Relaxed structures: ZnGa2O4

In ZnGa2O4, every Ga atom was replaced by Al or In. Each began in the structure of ZnGa2O4, and the atoms and the lattice relaxed within its symmetry.

ZnAl2O4 (Fd-3m), held on the lattice of ZnGa2O4, relaxed in PBE (VASP):
{"group": "Fd-3m", "origin": 2, "cell": {"a": 8.463}, "sites": [["Al", "16c", 0, 0, 0], ["O", "32e", 0.0155, 0.0155, 0.2345], ["Zn", "8b", 0.125, 0.125, 0.625]]}
